Relaxed structures: NbN

One point defect at a time was put into strained NbN: Nb vacancy; B interstitial; H interstitial. The perfect cell has 36 atoms. Its lattice was held, and the atoms relaxed.

NbN (P-6m2), under -0.8% of biaxial strain in the (0001) plane, relaxed in PBE:
{"group": "P-6m2", "cell": {"a": 2.936, "c": 2.891}, "sites": [["N", "1c", "1/3", "2/3", 0], ["Nb", "1f", "2/3", "1/3", 0.5]]}

A neutral Nb vacancy in NbN (P-6m2), under -0.8% of biaxial strain in the (0001) plane, 36-atom cell, relaxed in PBE:
{"group": "R3m", "cell": {"a": 8.808, "c": 17.346}, "sites": [["N", "9b", 0.0965, 0.5483, 0.4422], ["N", "9b", 0.0974, 0.5487, 0.6134], ["N", "9b", 0.1099, 0.555, 0.9424], ["N", "9b", 0.11, 0.555, 0.7777], ["N", "9b", 0.111, 0.5555, 0.1123], ["N", "9b", 0.111, 0.2221, 0.6118], ["Nb", "3a", 0, 0, 0.0195], ["Nb", "3a", 0, 0, 0.1926], ["Nb", "3a", 0, 0, 0.3611], ["Nb", "3a", 0, 0, 0.5297], ["Nb", "3a", 0, 0, 0.7035], ["Nb", "18c", 0.0014, 0.3334, 0.0278], ["Nb", "18c", 0.002, 0.3382, 0.5277]]}

A neutral B interstitial in NbN (P-6m2), under -0.8% of biaxial strain in the (0001) plane, 36-atom cell, relaxed in PBE:
{"group": "R3m", "cell": {"a": 8.808, "c": 17.346}, "sites": [["B", "3a", 0, 0, 0.999], ["N", "9b", 0.2117, 0.1058, 0.9988], ["N", "9b", 0.2196, 0.1098, 0.4996], ["N", "9b", 0.2211, 0.1105, 0.1659], ["N", "9b", 0.2214, 0.1107, 0.6655], ["N", "9b", 0.2219, 0.4439, 0.9991], ["N", "9b", 0.2222, 0.1111, 0.831], ["Nb", "9b", 0.1037, 0.5518, 0.7519], ["Nb", "9b", 0.1038, 0.5519, 0.5791], ["Nb", "9b", 0.1107, 0.5554, 0.0822], ["Nb", "9b", 0.1109, 0.5554, 0.9162], ["Nb", "9b", 0.111, 0.222, 0.7486], ["Nb", "9b", 0.111, 0.2221, 0.5819]]}

A neutral H interstitial in NbN (P-6m2), under -0.8% of biaxial strain in the (0001) plane, 36-atom cell, relaxed in PBE:
{"group": "R3m", "cell": {"a": 8.808, "c": 17.346}, "sites": [["H", "3a", 0, 0, 0.918], ["N", "9b", 0.2207, 0.4414, 0.5006], ["N", "9b", 0.2207, 0.4414, 0.6685], ["N", "9b", 0.2217, 0.1108, 0.6678], ["N", "9b", 0.2218, 0.1109, 0.5011], ["N", "9b", 0.2219, 0.1109, 0.1678], ["N", "9b", 0.222, 0.111, 0.3342], ["Nb", "9b", 0.1033, 0.5517, 0.5845], ["Nb", "9b", 0.1108, 0.2216, 0.5845], ["Nb", "9b", 0.1109, 0.5555, 0.751], ["Nb", "9b", 0.111, 0.222, 0.7513], ["Nb", "9b", 0.111, 0.5555, 0.9177], ["Nb", "9b", 0.1111, 0.2222, 0.4177]]}
